Relaxed structures from a DFT study of Pd on C's site in C (Fd-3m)

They can include metastable forms, forms that only their symmetry keeps from distorting, and reference structures, such as a clean host or a free molecule. Many lattices were held, and may come from another functional.

A supercell with the defect (63 C and 1 Pd atoms, charge +1, net moment 1 μB), relaxed in r2SCAN:
64
Lattice="0 0 7.1222 0 -7.1222 0 7.1222 0 0" pbc="T T T"
Pd 0.448 -6.677 0.445
C 4.009 -6.677 0.445
C 2.261 -4.864 0.432
C 0.448 -3.116 0.445
C 4.009 -3.116 0.445
C 5.757 -1.368 0.432
C 5.757 -4.864 0.458
C 2.261 -1.368 0.458
C 3.125 -5.789 1.333
C 1.335 -4 1.333
C 4.875 -3.982 1.339
C 3.143 -2.25 1.339
C 6.682 -2.232 1.333
C 4.893 -0.443 1.333
C 6.503 -5.61 1.512
C 1.515 -0.622 1.512
C 4.001 -4.893 2.229
C 2.232 -3.124 2.229
C 5.786 -3.108 2.229
C 4.016 -1.339 2.229
C 2.261 -6.69 2.258
C 5.757 -6.664 2.258
C 0.435 -4.864 2.258
C 0.46 -1.368 2.258
C 1.335 -5.789 3.122
C 4.875 -5.783 3.14
C 3.117 -4.008 3.114
C 6.676 -3.982 3.14
C 1.342 -2.25 3.14
C 4.901 -2.224 3.114
C 3.143 -0.449 3.14
C 6.682 -0.443 3.122
C 0.448 -6.677 4.006
C 4.009 -6.677 4.006
C 2.232 -4.893 3.998
C 5.786 -4.893 4.014
C 0.448 -3.116 4.006
C 4.009 -3.116 4.006
C 2.232 -1.339 4.014
C 5.786 -1.339 3.998
C 3.143 -5.783 4.872
C 6.682 -5.789 4.89
C 1.342 -3.982 4.872
C 4.901 -4.008 4.898
C 6.676 -2.25 4.872
C 3.117 -2.224 4.898
C 1.335 -0.443 4.89
C 4.875 -0.449 4.872
C 2.261 -6.664 5.754
C 5.757 -6.69 5.754
C 0.46 -4.864 5.754
C 4.016 -4.893 5.783
C 2.232 -3.108 5.783
C 5.786 -3.124 5.783
C 0.435 -1.368 5.754
C 4.001 -1.339 5.783
C 1.515 -5.61 6.5
C 6.503 -0.622 6.5
C 4.893 -5.789 6.68
C 3.143 -3.982 6.673
C 6.682 -4 6.68
C 4.875 -2.25 6.673
C 1.335 -2.232 6.679
C 3.125 -0.443 6.68

A supercell with the defect (215 C and 1 Pd atoms, charge +1, net moment 1 μB), relaxed in r2SCAN:
216
Lattice="0 0 10.6834 0 -10.6834 0 10.6834 0 0" pbc="T T T"
C 4.016 -10.241 0.443
C 7.56 -10.236 0.447
C 5.785 -8.454 0.446
C 2.258 -8.434 0.432
C 0.443 -6.669 0.447
C 4.017 -6.666 0.445
C 7.542 -6.652 0.449
C 2.228 -4.898 0.445
C 5.784 -4.894 0.447
C 9.345 -4.895 0.446
C 0.448 -3.126 0.443
C 4.023 -3.133 0.445
C 7.556 -3.127 0.445
C 9.324 -1.368 0.432
C 5.788 -1.338 0.445
Pd 0.385 -10.178 0.505
C 9.291 -8.401 0.469
C 2.27 -1.379 0.45
C 3.13 -9.352 1.332
C 6.669 -9.343 1.34
C 1.328 -7.555 1.337
C 4.897 -7.563 1.337
C 8.408 -7.517 1.345
C 3.118 -5.785 1.337
C 6.664 -5.774 1.338
C 10.233 -5.779 1.34
C 1.338 -4.012 1.337
C 4.902 -4.012 1.336
C 8.454 -4.007 1.337
C 3.153 -2.262 1.338
C 6.675 -2.228 1.337
C 10.242 -2.24 1.332
C 4.902 -0.448 1.337
C 8.445 -0.437 1.337
C 1.506 -0.616 1.463
C 9.993 -9.103 1.581
C 2.258 -10.251 2.25
C 5.785 -10.238 2.229
C 4.008 -8.457 2.227
C 7.543 -8.444 2.239
C 2.225 -6.674 2.227
C 5.78 -6.671 2.23
C 9.335 -6.653 2.239
C 0.445 -4.895 2.229
C 4.008 -4.898 2.228
C 7.561 -4.89 2.23
C 2.235 -3.131 2.231
C 5.789 -3.118 2.228
C 9.347 -3.118 2.227
C 0.458 -1.368 2.25
C 4.021 -1.344 2.231
C 7.565 -1.335 2.227
C 9.291 -10.215 2.283
C 0.422 -8.401 2.283
C 1.328 -9.347 3.128
C 4.897 -9.347 3.12
C 3.113 -7.568 3.116
C 6.664 -7.559 3.125
C 1.334 -5.782 3.122
C 4.894 -5.786 3.119
C 8.449 -5.774 3.125
C 3.12 -4.013 3.121
C 6.676 -4.003 3.119
C 10.237 -4.007 3.12
C 1.344 -2.254 3.143
C 4.903 -2.23 3.121
C 8.458 -2.223 3.116
C 3.144 -0.454 3.143
C 6.672 -0.443 3.122
C 10.237 -0.437 3.128
C 8.408 -9.339 3.166
C 10.229 -7.517 3.166
C 0.443 -10.236 4.014
C 4.017 -10.238 4.018
C 7.542 -10.234 4.031
C 2.225 -8.456 4.009
C 5.78 -8.454 4.012
C 9.335 -8.444 4.031
C 0.441 -6.652 4.031
C 4.004 -6.676 4.007
C 7.561 -6.671 4.012
C 2.228 -4.898 4.009
C 5.785 -4.895 4.008
C 9.344 -4.89 4.012
C 0.445 -3.127 4.018
C 4.009 -3.119 4.008
C 7.567 -3.114 4.007
C 2.232 -1.342 4.018
C 5.788 -1.337 4.009
C 9.346 -1.335 4.009
C 3.118 -9.347 4.899
C 6.664 -9.346 4.91
C 10.233 -9.343 4.905
C 1.334 -7.561 4.902
C 4.894 -7.565 4.898
C 8.449 -7.559 4.91
C 3.116 -5.787 4.897
C 6.674 -5.784 4.9
C 10.236 -5.774 4.91
C 1.337 -4.011 4.902
C 4.897 -4.007 4.898
C 8.455 -4.003 4.898
C 3.121 -2.23 4.902
C 6.677 -2.226 4.897
C 10.237 -2.228 4.899
C 1.337 -0.447 4.9
C 4.901 -0.446 4.902
C 8.452 -0.443 4.902
C 2.228 -10.239 5.785
C 5.784 -10.237 5.79
C 9.345 -10.238 5.789
C 0.445 -8.454 5.789
C 4.008 -8.456 5.785
C 7.561 -8.454 5.793
C 2.228 -6.674 5.786
C 5.785 -6.675 5.788
C 9.344 -6.671 5.793
C 0.444 -4.894 5.79
C 4.007 -4.897 5.787
C 7.565 -4.895 5.788
C 2.229 -3.119 5.787
C 5.787 -3.117 5.787
C 9.346 -3.118 5.785
C 0.446 -1.338 5.785
C 4.01 -1.338 5.787
C 7.565 -1.337 5.786
C 1.338 -9.346 6.672
C 4.902 -9.347 6.672
C 8.454 -9.347 6.677
C 3.12 -7.563 6.671
C 6.676 -7.565 6.68
C 10.237 -7.563 6.677
C 1.337 -5.781 6.673
C 4.897 -5.785 6.677
C 8.455 -5.786 6.68
C 3.118 -4.007 6.677
C 6.676 -4.007 6.677
C 10.238 -4.012 6.672
C 1.337 -2.231 6.672
C 4.897 -2.227 6.677
C 8.453 -2.23 6.671
C 3.121 -0.447 6.672
C 6.671 -0.446 6.673
C 10.236 -0.448 6.672
C 0.448 -10.241 7.558
C 4.023 -10.239 7.551
C 7.556 -10.238 7.557
C 2.235 -8.453 7.553
C 5.789 -8.456 7.566
C 9.347 -8.457 7.566
C 0.445 -6.666 7.557
C 4.009 -6.675 7.565
C 7.567 -6.676 7.57
C 2.229 -4.896 7.564
C 5.787 -4.897 7.567
C 9.346 -4.898 7.566
C 0.445 -3.133 7.551
C 4.008 -3.118 7.566
C 7.566 -3.119 7.565
C 2.23 -1.339 7.56
C 5.787 -1.338 7.564
C 9.343 -1.344 7.553
C 10.242 -9.352 8.444
C 3.153 -9.345 8.421
C 1.344 -7.54 8.429
C 10.235 -2.262 8.421
C 8.431 -0.454 8.429
C 1.339 -0.448 8.439
C 6.675 -9.347 8.456
C 4.903 -7.563 8.453
C 8.458 -7.568 8.461
C 3.121 -5.782 8.453
C 6.677 -5.787 8.458
C 10.237 -5.785 8.456
C 1.337 -4.012 8.453
C 4.897 -4.007 8.456
C 8.453 -4.013 8.453
C 3.118 -2.228 8.456
C 6.672 -2.23 8.453
C 4.902 -0.447 8.453
C 9.324 -10.251 9.316
C 2.27 -10.234 9.304
C 5.788 -10.239 9.345
C 4.021 -8.453 9.339
C 7.565 -8.456 9.349
C 0.458 -8.434 9.316
C 2.232 -6.666 9.341
C 5.788 -6.674 9.346
C 9.346 -6.674 9.349
C 0.446 -4.898 9.345
C 4.01 -4.896 9.345
C 7.565 -4.898 9.346
C 2.23 -3.123 9.344
C 5.787 -3.119 9.345
C 9.343 -3.131 9.339
C 0.44 -1.379 9.304
C 4.014 -1.339 9.344
C 7.556 -1.342 9.341
C 1.507 -9.22 10.067
C 10.11 -0.616 10.067
C 4.902 -9.346 10.236
C 8.445 -9.347 10.246
C 6.672 -7.561 10.24
C 10.237 -7.555 10.246
C 3.144 -7.54 10.229
C 1.337 -5.784 10.237
C 4.901 -5.781 10.237
C 8.452 -5.782 10.24
C 3.121 -4.012 10.237
C 6.671 -4.011 10.237
C 10.236 -4.012 10.236
C 8.431 -2.254 10.229
C 1.339 -2.244 10.235
C 4.902 -2.231 10.237
C 3.134 -0.448 10.235
C 6.674 -0.447 10.237

A supercell with the defect (63 C and 1 Pd atoms, charge +1, net moment 1 μB), relaxed in HSE06:
64
Lattice="0 0 7.0868 0 -7.0868 0 7.0868 0 0" pbc="T T T"
C 3.987 -6.644 0.443
C 2.239 -4.852 0.438
C 0.443 -3.101 0.443
C 3.98 -3.094 0.449
C 2.252 -1.366 0.449
C 5.738 -1.353 0.438
Pd 0.391 -6.592 0.495
C 5.707 -4.822 0.468
C 3.104 -5.758 1.329
C 1.318 -3.979 1.333
C 4.835 -3.949 1.335
C 3.119 -2.234 1.329
C 6.644 -2.218 1.329
C 4.865 -0.432 1.333
C 1.494 -0.608 1.461
C 6.409 -5.523 1.564
C 2.239 -6.649 2.236
C 3.973 -4.865 2.222
C 2.216 -3.106 2.216
C 5.751 -3.087 2.222
C 0.449 -1.353 2.236
C 3.992 -1.331 2.216
C 5.707 -6.619 2.266
C 0.418 -4.822 2.266
C 1.318 -5.754 3.108
C 4.835 -5.752 3.138
C 3.094 -3.985 3.103
C 6.638 -3.949 3.138
C 1.333 -2.232 3.122
C 4.87 -2.208 3.103
C 3.118 -0.447 3.122
C 6.64 -0.432 3.108
C 0.443 -6.644 3.986
C 3.98 -6.638 3.993
C 2.216 -4.872 3.981
C 5.751 -4.865 4
C 0.437 -3.094 3.993
C 3.985 -3.1 3.988
C 2.218 -1.332 3.99
C 5.758 -1.331 3.981
C 3.119 -5.758 4.854
C 6.644 -5.758 4.869
C 1.333 -3.965 4.855
C 4.87 -3.985 4.879
C 3.099 -2.213 4.875
C 6.644 -2.234 4.854
C 1.328 -0.442 4.864
C 4.851 -0.447 4.855
C 2.252 -6.638 5.721
C 5.738 -6.649 5.734
C 0.449 -4.852 5.734
C 0.437 -1.366 5.721
C 3.992 -4.872 5.757
C 2.218 -3.097 5.755
C 5.758 -3.106 5.757
C 3.983 -1.332 5.755
C 1.494 -5.626 6.479
C 6.512 -0.608 6.479
C 3.118 -3.965 6.64
C 1.328 -2.223 6.645
C 4.851 -2.232 6.64
C 3.109 -0.442 6.645
C 4.865 -5.754 6.655
C 6.64 -3.979 6.655

A supercell with the defect (63 C and 1 Pd atoms, charge +1, net moment 1 μB), relaxed in PBEsol:
64
Lattice="0 0 7.1099 0 -7.1099 0 7.1099 0 0" pbc="T T T"
C 4 -6.665 0.445
C 2.245 -4.866 0.441
C 0.444 -3.111 0.445
C 5.755 -1.357 0.441
Pd 0.4 -6.621 0.489
C 5.728 -4.84 0.47
C 3.994 -3.105 0.452
C 2.258 -1.369 0.452
C 3.114 -5.777 1.334
C 1.322 -3.992 1.338
C 4.852 -3.963 1.34
C 3.13 -2.241 1.334
C 6.665 -2.225 1.334
C 4.881 -0.434 1.338
C 1.502 -0.613 1.474
C 6.44 -5.551 1.559
C 2.245 -6.669 2.244
C 3.987 -4.881 2.229
C 2.224 -3.116 2.223
C 5.77 -3.098 2.229
C 0.448 -1.357 2.244
C 4.005 -1.335 2.223
C 5.728 -6.641 2.271
C 0.419 -4.84 2.271
C 1.322 -5.772 3.119
C 4.852 -5.77 3.147
C 3.104 -3.998 3.113
C 6.659 -3.963 3.147
C 1.338 -2.24 3.134
C 4.886 -2.216 3.113
C 3.129 -0.449 3.134
C 6.661 -0.434 3.119
C 0.444 -6.665 4
C 3.994 -6.659 4.005
C 2.224 -4.887 3.995
C 5.77 -4.881 4.012
C 0.438 -3.105 4.005
C 3.998 -3.11 4.001
C 2.225 -1.336 4.004
C 5.776 -1.335 3.995
C 3.13 -5.776 4.869
C 6.665 -5.777 4.885
C 1.338 -3.977 4.87
C 4.886 -3.998 4.895
C 3.108 -2.22 4.891
C 6.665 -2.241 4.869
C 1.331 -0.443 4.88
C 4.866 -0.449 4.87
C 2.258 -6.659 5.741
C 0.438 -1.369 5.741
C 5.755 -6.669 5.754
C 0.448 -4.866 5.754
C 4.005 -4.887 5.776
C 2.225 -3.106 5.774
C 5.776 -3.116 5.776
C 3.995 -1.336 5.774
C 1.502 -5.637 6.497
C 6.526 -0.613 6.497
C 4.881 -5.772 6.677
C 3.129 -3.977 6.662
C 6.661 -3.992 6.677
C 1.331 -2.23 6.668
C 4.866 -2.24 6.662
C 3.119 -0.443 6.668
